CsLaIn2Cl6 (R3)

This crystal was derived from KLaIn2Cl6 (R3) by replacing K by Cs.

The geometry is from PBEsol (VASP, 450 eV cutoff) under symmetry constraints. Values from the hybrid HSE06 (VASP) and the machine-learned potential MACE-MPA-0 follow a separate relaxation.

Computing times, on virtual CPUs of a shared Intel Xeon server
Method | k-points | One run
PBEsol (VASP) | 4×4×4 | not given
TASK (GPAW) | 4×4×4 | 10 min on 2 CPUs
B3PW91 (VASP) | 2×2×2 | not given
HSE06 (VASP) | 2×2×2 | not given
MACE-MPA-0 | n/a | under 1 s on 1 CPU
One run is the wall time to compute the 10-atom cell from scratch, at fixed geometry with those k-points, plus any analysis of its bands, orbitals and charges, which differs between methods. Semilocal runs correct the energies, forces and stresses of B3PW91 (VASP) and HSE06 (VASP) for a coarse k-mesh, and a single run's time leaves them out.

The HSE06 k-mesh is coarse, which can put its gap about 0.05 eV off.

The crystal is trigonal (R3). Its primitive cell in fractional coordinates:
a, b, c = 8.12, 8.12, 8.12 Å; α, β, γ = 58.23°, 58.23°, 58.23°
Cl 0.1568 0.4076 0.7624
Cl 0.4076 0.7624 0.1568
Cl 0.7624 0.1568 0.4076
Cl 0.5609 0.3604 0.8837
Cl 0.3604 0.8837 0.5609
Cl 0.8837 0.5609 0.3604
Cs 0.9915 0.9915 0.9915
In 0.7122 0.7122 0.7122
In 0.2008 0.2008 0.2008
La 0.5089 0.5089 0.5089

Cs has 6 Cl at 3.38 to 3.49 Å; La has 6 Cl at 2.75 to 2.80 Å; In has 6 Cl at 3.05 to 3.23 Å.

Band gap (eV): PBEsol gives 3.07, HSE06 gives 4.42
Formation energy (eV/atom): PBEsol gives −1.682, HSE06 gives −1.800, MACE-MPA-0 gives −1.821
Volume per atom (Å³): PBEsol gives 36.32, HSE06 gives 39.34, MACE-MPA-0 gives 39.87
Bulk modulus (GPa): PBEsol gives 12
Harmonic-mean electron mass (m_e): HSE06 gives 1.162
Harmonic-mean hole mass (m_e): PBEsol gives 1.29, HSE06 gives 1.50

In PBEsol the gap is indirect; the valence edge is mainly In s and Cl p; the conduction edge is mainly La f.

At 0 K, PBEsol finds no imaginary vibration at the zone centre, though MACE-MPA-0 finds almost no stiffness against one strain.